Relaxed structures: Fe3CoPt3Ni

In Fe3CoPt3Ni, every Co atom was replaced by Mn or Ir. Each began in the structure of Fe3CoPt3Ni, and the atoms and the lattice relaxed within its symmetry.

Fe3CoPt3Ni (P2/m), spin-polarized, relaxed in PBEsol (VASP):
{"group": "P2/m", "cell": {"a": 4.511, "b": 2.648, "c": 8.663, "beta": 100.68}, "sites": [["Co", "1d", 0.5, 0, 0], ["Fe", "1c", 0, 0, 0.5], ["Fe", "2m", 0.2496, 0, 0.26], ["Ni", "1h", 0.5, 0.5, 0.5], ["Pt", "1b", 0, 0.5, 0], ["Pt", "2n", 0.2604, 0.5, 0.7452]]}
